Relaxed structures: Ag2Cu2Al

Biaxial strain was applied to Ag2Cu2Al in the (001) plane. Positive strain is tensile. The atoms and the rest of the lattice relaxed, so that the only stress is the imposed one.

Ag2Cu2Al (I4mm), -0.8% biaxial strain in the (001) plane, relaxed in PBEsol (VASP):
{"group": "I4mm", "cell": {"a": 2.957, "c": 16.142}, "sites": [["Ag", "2a", 0, 0, 0.0137], ["Ag", "2a", 0, 0, 0.3915], ["Al", "2a", 0, 0, 0.7831], ["Cu", "2a", 0, 0, 0.1967], ["Cu", "2a", 0, 0, 0.615]]}

Ag2Cu2Al (I4mm), -1.6% biaxial strain in the (001) plane, relaxed in PBEsol (VASP):
{"group": "I4mm", "cell": {"a": 2.933, "c": 16.365}, "sites": [["Ag", "2a", 0, 0, 0.0136], ["Ag", "2a", 0, 0, 0.3917], ["Al", "2a", 0, 0, 0.7832], ["Cu", "2a", 0, 0, 0.1967], ["Cu", "2a", 0, 0, 0.6148]]}

Ag2Cu2Al (I4mm), -2.4% biaxial strain in the (001) plane, relaxed in PBEsol (VASP):
{"group": "I4mm", "cell": {"a": 2.909, "c": 16.616}, "sites": [["Ag", "2a", 0, 0, 0.0135], ["Ag", "2a", 0, 0, 0.392], ["Al", "2a", 0, 0, 0.7833], ["Cu", "2a", 0, 0, 0.1967], ["Cu", "2a", 0, 0, 0.6146]]}

Ag2Cu2Al (I4mm), -2.4% biaxial strain in the (001) plane, other dimensions held, relaxed in PBEsol (VASP):
{"group": "I4mm", "cell": {"a": 2.909, "c": 15.903}, "sites": [["Ag", "2a", 0, 0, 0.0131], ["Ag", "2a", 0, 0, 0.3915], ["Al", "2a", 0, 0, 0.7837], ["Cu", "2a", 0, 0, 0.197], ["Cu", "2a", 0, 0, 0.6146]]}
